Relaxed structures: In2BP3

In In2BP3, one In atom in 10 was replaced by Fe or Zn. All runs used one cell of 30 atoms, in which the atoms and the lattice relaxed.

Fe substituting for In in In2BP3 (I-4m2), 1 in 10, spin-polarized, relaxed in r2SCAN (VASP):
30
Lattice="-3.5702 -7.203 0 7.1189 -3.5906 0 -1.7744 5.3968 8.9166" pbc="T T T"
B -3.565 -7.19 0.014
B -0.014 -7.212 0.014
B 3.543 -7.16 0.003
B -0.004 -3.599 0.013
B 3.568 -3.629 0.003
P 1.757 -7.437 1.114
P -1.789 -7.201 1.062
P 1.783 -3.701 1.075
P -1.792 -3.497 1.075
P 5.353 -3.352 1.114
In -2.52 -5.365 2.632
In 2.512 -1.833 2.632
Fe 5.34 -1.793 2.663
In 1.526 -5.555 2.844
In -1.535 -1.643 2.844
P -0.521 -5.401 4.349
P 0.512 -1.798 4.349
P 3.555 -5.395 4.36
P 4.258 -1.76 4.669
P -0.697 1.765 4.669
In -0.004 -3.599 6.038
In 3.571 -3.652 6.148
In -3.58 -3.546 6.148
In 0.027 -0.116 6.137
In 3.534 0.121 6.137
P -1.782 -3.614 7.845
P 1.774 -3.585 7.845
P -1.76 -0.069 7.89
P 1.781 0.002 7.88
P -1.797 3.664 7.89

Fe substituting for In in In2BP3 (I-4m2), 1 in 10, spin-polarized, relaxed in PBEsol (GPAW):
30
Lattice="-3.5346 -7.0916 0 7.0437 -3.533 0 -1.7545 5.3123 8.9189" pbc="T T T"
B -0.013 -7.094 0.019
B 3.505 -7.046 0.008
B 3.528 -3.574 0.008
B -0.005 -3.543 0.001
B 0.003 0.008 0.019
P 1.74 -7.34 1.112
P -1.772 -7.089 1.058
P 1.758 -3.671 1.065
P -1.768 -3.415 1.065
P 5.293 -3.28 1.112
In -2.57 -5.265 2.599
In 2.56 -1.821 2.599
Fe 5.284 -1.764 2.677
In 1.468 -5.499 2.869
In -1.478 -1.587 2.869
P -0.592 -5.304 4.332
P 3.517 -5.31 4.34
P 0.582 -1.783 4.332
P 4.203 -1.715 4.681
P -0.679 1.721 4.681
In -0.005 -3.543 6.038
In 3.517 -3.599 6.148
In -3.527 -3.487 6.148
In 0.033 -0.15 6.138
In 3.492 0.155 6.138
P -1.758 -3.553 7.873
P 1.748 -3.533 7.873
P -1.747 -0.063 7.897
P 1.762 0.003 7.892
P -1.772 3.601 7.897

Zn substituting for In in In2BP3 (I-4m2), 1 in 10, spin-polarized, relaxed in r2SCAN (VASP):
30
Lattice="-3.7209 -7.4441 0 7.442 -3.7222 0 -1.8606 5.5832 8.6319" pbc="T T T"
B 0.01 -7.455 0.02
B 3.694 -7.446 0.018
B 0 -3.722 0.011
B 3.748 -3.72 0.018
B 7.432 -3.712 0.02
P -1.86 -7.444 1.046
P -1.867 -3.7 1.05
P 1.867 -3.744 1.05
P 1.849 -7.542 1.079
P 5.593 -3.624 1.079
Zn 5.581 -1.861 2.625
In -1.93 -5.571 2.72
In 1.84 -5.647 2.701
In 1.93 -1.873 2.72
In -1.84 -1.797 2.701
P 3.886 -1.866 4.224
P -0.165 1.866 4.224
P -0.037 -5.591 4.328
P 3.721 -5.583 4.32
P 0.038 -1.854 4.328
In -3.734 -3.764 5.909
In 0 -3.722 5.948
In 3.734 -3.68 5.909
In 3.717 -0.057 5.913
In 0.004 0.057 5.913
P -1.875 -3.733 7.601
P 1.875 -3.711 7.601
P -1.854 -0.002 7.608
P 1.86 0 7.607
P -1.867 3.724 7.608

Zn substituting for In in In2BP3 (I-4m2), 1 in 10, spin-polarized, relaxed in PBEsol (GPAW):
30
Lattice="-3.6979 -7.3849 0 7.395 -3.692 0 -1.8485 5.5384 8.5896" pbc="T T T"
B 0.007 -7.392 0.019
B 3.67 -7.384 0.018
B 0 -3.692 0.012
B 3.724 -3.693 0.018
B 7.387 -3.684 0.019
P -1.849 -7.385 1.029
P -1.856 -3.671 1.031
P 1.856 -3.714 1.031
P 1.837 -7.482 1.058
P 5.557 -3.595 1.058
Zn 5.546 -1.846 2.592
In 1.827 -5.601 2.685
In -1.923 -5.526 2.707
In 1.922 -1.858 2.707
In -1.828 -1.784 2.685
P 3.878 -1.85 4.197
P -0.18 1.851 4.197
P -0.039 -5.547 4.307
P 3.697 -5.538 4.3
P 0.039 -1.838 4.307
In -3.709 -3.738 5.887
In 0 -3.692 5.928
In 3.709 -3.646 5.887
In 3.694 -0.06 5.891
In 0.003 0.06 5.891
P -1.865 -3.703 7.579
P 1.864 -3.682 7.579
P -1.843 -0.002 7.584
P 1.849 0 7.582
P -1.854 3.694 7.584
